Relaxed structures: LiF

In LiF, one Li atom in 27 was replaced by Zn or Pd. All runs used one cell of 54 atoms, in which the atoms and the lattice relaxed.

Zn substituting for Li in LiF (Fm-3m), 1 in 27, spin-polarized, relaxed in PBEsol:
{"group": "Fm-3m", "cell": {"a": 12.181}, "sites": [["F", "4b", 0, 0, 0.5], ["F", "24e", 0, 0, 0.1816], ["F", "32f", 0.1668, 0.1668, 0.1668], ["F", "48i", 0, 0.1668, 0.3332], ["Li", "24e", 0, 0, 0.3361], ["Li", "32f", 0.1665, 0.1665, 0.3335], ["Li", "48h", 0, 0.1693, 0.1693], ["Zn", "4a", 0, 0, 0]]}

Pd substituting for Li in LiF (Fm-3m), 1 in 27, spin-polarized, relaxed in PBEsol:
{"group": "Fm-3m", "cell": {"a": 12.194}, "sites": [["F", "4b", 0, 0, 0.5], ["F", "24e", 0, 0, 0.185], ["F", "32f", 0.1664, 0.1664, 0.1664], ["F", "48i", 0, 0.1667, 0.3333], ["Li", "24e", 0, 0, 0.3369], ["Li", "32f", 0.1662, 0.1662, 0.3338], ["Li", "48h", 0, 0.1691, 0.1691], ["Pd", "4a", 0, 0, 0]]}
